AlRuPdIn (F-43m)

This crystal was derived from MgRhPdIn (F-43m) by replacing Rh by Ru, then replacing Mg by Al.

The geometry is from r2SCAN (our DFT code, 500 eV cutoff) under symmetry constraints. Values from the hybrid HSE06 (our DFT code), PBEsol (our DFT code) and the hybrid HISS+SOC (our DFT code) follow a separate relaxation.

Computing times, on virtual CPUs of a shared AMD EPYC server
Method | k-points | One run
r2SCAN (our DFT code) | 11×11×11 | 30 s on 1 CPU
PBEsol (our DFT code) | 11×11×11 | 20 s on 1 CPU
MS2 (VASP) | 11×11×11 | not given
TASK (VASP) | 11×11×11 | not given
HSE06 (our DFT code) | 9×9×9 | 46 s on 4 CPUs
HISS+SOC (our DFT code) | 9×9×9 | 2.2 min on 12 CPUs
RPA@r2SCAN (VASP) | n/a | not given
PBEsol+DMFT (w2dynamics) | 16×16×16 | not given
One run is the wall time to compute the 4-atom cell from scratch, at fixed geometry with those k-points, plus any analysis of its bands, orbitals and charges, which differs between methods. The RPA's time for a cell covers about twenty starts of its program, on the primitive cell and several k-meshes, which count as one run. DMFT's k-points and times are for primitive cells, which can have fewer atoms, and one run covers its bands and all the iterations of its loop.

The Fermi velocity is from interpolated bands, which at times puts it 10 to 20% too low. HSE06 tends to make a metal's bands too wide and its moments too large, so a GGA is often nearer to measurement. HISS+SOC tends to make a metal's bands too wide and its moments too large, so a GGA is often nearer to measurement. HISS is a doubly range-separated hybrid on PBE, with exact exchange only at middle range. The density of states is a broadened average over interpolated bands, and can be 20% or more from the value at the Fermi level itself.

Property | r2SCAN | HSE06 | PBEsol | HISS+SOC
Formation energy (eV/atom) | −0.479 | −0.596 | −0.436 | n/a
Volume per atom (Å³) | 15.29 | 15.19 | 15.12 | 15.02
Bulk modulus (GPa) | n/a | 179 | 179 | n/a
Density of states at E_F (states/eV per atom) | 0.40 | 0.31 | 0.42 | 0.29
Shear modulus (GPa) | n/a | 58 | 50 | n/a
Debye temperature from elasticity (K) | n/a | 333 | 309 | n/a
Highest phonon at Γ (cm⁻¹) | 245 | 243 | 246 | 248
Mean Fermi velocity (10⁵ m/s) | 5.1 | 6.2 | 4.9 | 6.0

It has no band gap in r2SCAN. It has none in HSE06 or HISS+SOC either. Dynamical mean-field theory (PBEsol+DMFT in w2dynamics; U = 5.1 eV and J = 0.7 eV on Pd d; U = 4.7 eV and J = 0.62 eV on Ru d) describes the paramagnet at 600 K. Such results depend on U and J. The paramagnet is a Fermi liquid. It has a mass enhancement of 1.2 and no large unscreened d moment.

At 0 K, r2SCAN finds no imaginary vibration at the zone centre. The RPA's numerical error is about 5 meV per atom in a crystal with a clear gap and 15 in one without, or at times three times that, so it doesn't resolve smaller differences. In RPA@r2SCAN (VASP), at the r2SCAN geometry, this crystal's formation energy from the elements is −0.483 eV/atom.

The crystal is cubic (F-43m). Its primitive cell in extended XYZ format, in Å:
4
Lattice="-2.211 3.8296 0 -4.4221 0 0 -2.211 1.2765 3.6106" pbc="T T T"
Al 0 0 0
Ru -6.633 3.83 2.708
Pd -2.211 1.277 0.903
In -4.422 2.553 1.805